Computed properties of Li2TiMoO6 (R-3)

Li2TiMoO6 was modelled from Li2ZrMoO6 (R-3; itself made from LiNbO3 by substitution) by replacing Zr by Ti.

Method
The geometry is from LDA (VASP, 520 eV cutoff) under symmetry constraints. Single-point runs followed with local-orbital PBE+U (SIESTA; U = 2.5 eV on Ti 3d). Values from the machine-learned potential SevenNet-l3i5 follow a separate relaxation.

Computing times, on virtual CPUs of a shared server
Method | k-points | One run
LDA (VASP) | 6×6×6 | not given
PBE+U (SIESTA) | 6×6×6 | 86 s on 2 CPUs
SevenNet-l3i5 | n/a | 1.1 s on 1 CPU
One run is the wall time to compute the 10-atom cell from scratch, at fixed geometry with those k-points, plus any analysis of its bands, orbitals and charges, which differs between methods.

A machine-learned potential finds that this structure, once disturbed, distorts and gains at least 35 meV per atom.

Properties
Property | Method and value
Band gap (eV) | LDA gives 1.72, PBE+U gives 1.81
Formation energy (eV/atom) | LDA gives −2.724
Volume per atom (Å³) | LDA gives 9.62, SevenNet-l3i5 gives 10.34
Bulk modulus (GPa) | SevenNet-l3i5 gives 138
Harmonic-mean electron mass (m_e) | LDA gives 0.523, PBE+U gives 0.564

In LDA the gap is indirect; the valence edge is mainly O p; the conduction edge is mainly Mo d and Ti d.

Stability
At 0 K, SevenNet-l3i5 finds it unstable, with imaginary vibration at the zone centre (down to 198i cm⁻¹).

Structure
The crystal is trigonal (R-3). Its primitive cell in fractional coordinates:
a, b, c = 5.288, 5.288, 5.288 Å; α, β, γ = 56.56°, 56.56°, 56.56°
Li 0.284 0.284 0.284
Li 0.716 0.716 0.716
O 0.7443 0.1295 0.3667
O 0.3667 0.7443 0.1295
O 0.2557 0.8705 0.6333
O 0.8705 0.6333 0.2557
O 0.6333 0.2557 0.8705
O 0.1295 0.3667 0.7443
Ti 0.5 0.5 0.5
Mo 0 0 0